Relaxed structures: LuNbO4

In LuNbO4, every Lu atom was replaced by Al, Sc or La. Each began in the structure of LuNbO4, and the atoms and the lattice relaxed within its symmetry.

LuNbO4 (P-4m2), unstable to distortion according to a learned potential, relaxed in revTPSS (VASP):
{"group": "P-4m2", "cell": {"a": 3.527, "c": 5.246}, "sites": [["Lu", "1c", 0.5, 0.5, 0.5], ["Nb", "1a", 0, 0, 0], ["O", "2g", 0, 0.5, 0.2734], ["O", "2g", 0, 0.5, 0.8173]]}

AlNbO4 (P-4m2), unstable to distortion according to a learned potential, relaxed in revTPSS (VASP):
{"group": "P-4m2", "cell": {"a": 3.391, "c": 5.15}, "sites": [["Al", "1c", 0.5, 0.5, 0.5], ["Nb", "1a", 0, 0, 0], ["O", "2g", 0, 0.5, 0.3305], ["O", "2g", 0, 0.5, 0.8296]]}

ScNbO4 (P-4m2), unstable to distortion according to a learned potential, relaxed in revTPSS (VASP):
{"group": "P-4m2", "cell": {"a": 3.507, "c": 5.195}, "sites": [["Nb", "1a", 0, 0, 0], ["O", "2g", 0, 0.5, 0.2907], ["O", "2g", 0, 0.5, 0.821], ["Sc", "1c", 0.5, 0.5, 0.5]]}

LaNbO4 (P-4m2), unstable to distortion according to a learned potential, relaxed in revTPSS (VASP):
{"group": "P-4m2", "cell": {"a": 3.63, "c": 5.738}, "sites": [["La", "1c", 0.5, 0.5, 0.5], ["Nb", "1a", 0, 0, 0], ["O", "2g", 0, 0.5, 0.2557], ["O", "2g", 0, 0.5, 0.8387]]}

LaNbO4 (P-4m2), held on the lattice of LuNbO4, relaxed in PBEsol (VASP) (doubtful):
{"group": "P-4m2", "cell": {"a": 3.536, "c": 5.306}, "sites": [["La", "1c", 0.5, 0.5, 0.5], ["Nb", "1a", 0, 0, 0], ["O", "2g", 0, 0.5, 0.2192], ["O", "2g", 0, 0.5, 0.7902]]}

LaNbO4 (P-4m2), held on the lattice of LuNbO4, relaxed in revTPSS (VASP):
{"group": "P-4m2", "cell": {"a": 3.527, "c": 5.246}, "sites": [["La", "1c", 0.5, 0.5, 0.5], ["Nb", "1a", 0, 0, 0], ["O", "2g", 0, 0.5, 0.2191], ["O", "2g", 0, 0.5, 0.7878]]}
